Relaxed structures: Ga2SeS

In a sheet of Ga2SeS, every Ga atom was replaced by Al or In. Each began in the structure of Ga2SeS, and the atoms and the in-plane lattice relaxed within its symmetry.

A sheet of Al2SeS, held on the lattice of Ga2SeS, relaxed in PBE (GPAW):
4
Lattice="3.7336 0 0 -1.8668 3.2333 0 0 0 17.7352" pbc="T T F"
Se 1.867 1.078 6.475
Al 0 2.156 7.663
Al 0 2.156 10.253
S 1.867 1.078 11.25
